Relaxed structures: SiO2

Shear strain was applied to SiO2 between [001] and [100]. The strain is the decrease of the right angle between them, in hundredths of a radian. Only the atoms relaxed in the strained cells.

SiO2 (Ima2), +1.5% shear strain between [001] and [100], relaxed in PBE (GPAW):
{"group": "Cc", "cell": {"a": 11.133, "b": 8.644, "c": 5.156, "beta": 116.73}, "sites": [["O", "4a", 0, 0.3492, 0.2751], ["O", "4a", 0.1923, 0.4599, 0.1452], ["O", "4a", 0.25, 0.2509, 0.5667], ["O", "4a", 0.3076, 0.0383, 0.2679], ["Si", "4a", 0.1583, 0.4006, 0.4066], ["Si", "4a", 0.3419, 0.0999, 0.5939]]}

SiO2 (Ima2), +3% shear strain between [001] and [100], relaxed in PBE (GPAW):
{"group": "Cc", "cell": {"a": 11.065, "b": 8.644, "c": 5.156, "beta": 116.04}, "sites": [["O", "4a", 0, 0.3492, 0.275], ["O", "4a", 0.1923, 0.4591, 0.1415], ["O", "4a", 0.25, 0.2518, 0.5665], ["O", "4a", 0.3074, 0.0372, 0.2717], ["Si", "4a", 0.1584, 0.4008, 0.4047], ["Si", "4a", 0.342, 0.1002, 0.5959]]}

SiO2 (Ima2), +4.5% shear strain between [001] and [100], relaxed in PBE (GPAW):
{"group": "Cc", "cell": {"a": 10.997, "b": 8.644, "c": 5.157, "beta": 115.36}, "sites": [["O", "4a", 0.0001, 0.3492, 0.275], ["O", "4a", 0.1923, 0.4582, 0.1378], ["O", "4a", 0.25, 0.2527, 0.5663], ["O", "4a", 0.3072, 0.036, 0.2756], ["Si", "4a", 0.1585, 0.4011, 0.4029], ["Si", "4a", 0.342, 0.1005, 0.5979]]}
